Monoclinic NaMnZr2F11 from first principles

The starting structure is Materials Project mp-561353.

Method
VASP relaxed the atoms and the lattice in PBE+U, with PBE PAW potentials (F, Na_pv, Mn_pv, Zr_sv), a 520 eV cutoff, Gaussian smearing of 0.05 eV, U = 3.9 eV on Mn d and 4×4×3 k-points along the computed cell's own vectors. r2SCAN was run once at that geometry, with no U, from the same starting spins. The spins are collinear and spin–orbit coupling is left out, so no moment has an orbital part. An atom's moment is the part within a sphere round it, so the atoms' moments needn't add up to the cell's. In a test, such moments on V to Ni lay typically 0.2 to 0.4 μB from measured ordered moments.

Computing times, on virtual CPUs of a shared Intel Xeon server
Method | k-points | Work | Runs | Total CPU time
PBE+U (VASP) | 4×4×3 | 1 cell of 15 atoms, relaxed | 2 | 18 min
r2SCAN (VASP) | 4×4×3 | 1 cell of 15 atoms, fixed geometry | 1 | 40 min
A total includes any relaxation, mostly from another method's geometry, and further runs for band edges, spin states, other properties or references, whose cells and meshes can differ.

The PBE+U formation energy is against the pure elements, each relaxed by the same method but with no U on Mn. It includes the fitted corrections of Wang et al. (2021) that the Materials Project uses: −0.462 eV for each F and −1.668 eV for each Mn. In a test on known compounds, such values lay typically 0.05 eV per atom from measured enthalpies, and over 0.18 in one case of ten. It doesn't show whether the crystal is stable against other compounds.

Structure
The crystal is monoclinic (C2/m). Its 15-atom cell in extended XYZ format, in Å:
15
Lattice="4.6641 -3.4566 0.0058 4.6641 3.4566 0.0058 -3.4678 0 7.1085" pbc="T T T"
F 3.712 -2 2.181
F 2.148 -2 4.939
F 2.148 2 4.939
F 3.712 2 2.181
F 2.93 0 3.56
F 4.664 1.164 0.006
F 4.664 -1.164 0.006
F 0.126 0 4.619
F 5.735 0 2.501
F 2.112 0 0.792
F 3.748 0 6.328
Na 0 0 0
Mn -1.734 0 3.554
Zr 3.878 0 1.665
Zr 1.982 0 5.455

Spin moments in μB, in the same order of atoms:
PBE+U: 0.02 0.02 0.02 0.02 0.00 0.00 0.00 0.01 0.01 0.00 0.00 0.00 4.69 0.01 0.01
r2SCAN: 0.02 0.02 0.02 0.02 0.00 0.00 0.00 0.02 0.02 0.00 0.00 0.00 4.64 0.02 0.02

Results
Net spin moment of the 15-atom cell: PBE+U gives 5.00 μB, r2SCAN gives 5.00 μB
Formation energy: PBE+U gives −3.786 eV/atom
Volume: PBE+U gives 15.29 Å³ per atom

In PBE+U the state given has parallel spins, and a gap at the computed k-points. Its spins started with sizes of 5 μB on Mn. The crystal was relaxed from a start with parallel spins. No other order was tried, so the true one is left open. The relaxation kept the symmetry of the atoms and their starting spins. Any distortions of under 0.02 Å were then averaged out.